Relaxed structures: PtSnSe

In PtSnSe, every Pt atom was replaced by Ni or Pd. Each began in the structure of PtSnSe, and the atoms and the lattice relaxed within its symmetry.

NiSnSe (P213), held on the lattice of PtSnSe, relaxed in PBE (VASP):
{"group": "P2_13", "cell": {"a": 6.366}, "sites": [["Ni", "4a", 0.0157, 0.0157, 0.0157], ["Se", "4a", 0.1289, 0.8711, 0.3711], ["Sn", "4a", 0.1272, 0.6272, 0.8728]]}
